Monoclinic Y3Ni4Ge6 from first principles

The starting structure is that of Y3Pt4Ge6 (P21/m), with Pt replaced by Ni.

VASP relaxed the atoms and the lattice in PBE, with PBE PAW potentials (Ni_pv, Ge_d, Y_sv), a 520 eV cutoff, Gaussian smearing of 0.1 eV and 3×6×2 k-points along the computed cell's own vectors. The spins are collinear and spin–orbit coupling is left out, so no moment has an orbital part. An atom's moment is the part within a sphere round it, so the atoms' moments needn't add up to the cell's.

Computing times, on virtual CPUs of a shared Intel Xeon server
Method | k-points | Work | Runs | Total CPU time
PBE (VASP) | 3×6×2 | 1 cell of 26 atoms, relaxed | 4 | 8.2 h
A total includes any relaxation, mostly from another method's geometry, and further runs for band edges, spin states, other properties or references, whose cells and meshes can differ.

The PBE formation energy is against the pure elements, each relaxed by the same method, and has no fitted corrections. In a test on known compounds, such values lay typically 0.05 eV per atom from measured enthalpies, and over 0.18 in one case of ten. It doesn't show whether the crystal is stable against other compounds.

Net spin moment of the 26-atom cell: PBE gives 0.00 μB
Formation energy: PBE gives −0.704 eV/atom
Volume: PBE gives 17.09 Å³ per atom

In PBE the state given has no atom with a moment of 0.1 μB or more, and no gap or one of under 0.1 eV. Its spins started with sizes of 1.5 μB on Ni. The crystal was first relaxed from a start with parallel spins, and two other patterns of signs were then tried at that geometry. Both ended with much the same moments as the first. An order that wasn't tried may lie lower. The relaxation kept the symmetry of the atoms and their starting spins. Any distortions of under 0.02 Å were then averaged out.

The crystal is monoclinic (P21/m). Its 26-atom cell in fractional coordinates:
a, b, c = 8.498, 4.201, 12.625 Å; α, β, γ = 90°, 99.73°, 90°
Ni 0.6453 0.25 0.1002
Ni 0.028 0.75 0.625
Ni 0.1496 0.25 0.0854
Ni 0.972 0.25 0.375
Ni 0.3547 0.75 0.8998
Ni 0.8504 0.75 0.9146
Ni 0.4657 0.25 0.3743
Ni 0.5343 0.75 0.6257
Ge 0.424 0.25 0.5724
Ge 0.8715 0.25 0.0059
Ge 0.1134 0.25 0.573
Ge 0.3028 0.75 0.7132
Ge 0.6972 0.25 0.2868
Ge 0.1937 0.25 0.2739
Ge 0.1285 0.75 0.9941
Ge 0.8063 0.75 0.7261
Ge 0.6227 0.75 0.0043
Ge 0.8866 0.75 0.427
Ge 0.3773 0.25 0.9957
Ge 0.576 0.75 0.4276
Y 0.2355 0.75 0.4417
Y 0.4099 0.75 0.185
Y 0.7645 0.25 0.5583
Y 0.5901 0.25 0.815
Y 0.0659 0.25 0.8151
Y 0.9341 0.75 0.1849

Spin moments in μB, in the same order of atoms:
PBE: 0.00 0.00 0.00 0.00 0.00 0.00 0.00 0.00 0.00 0.00 0.00 0.00 0.00 0.00 0.00 0.00 0.00 0.00 0.00 0.00 0.00 0.00 0.00 0.00 0.00 0.00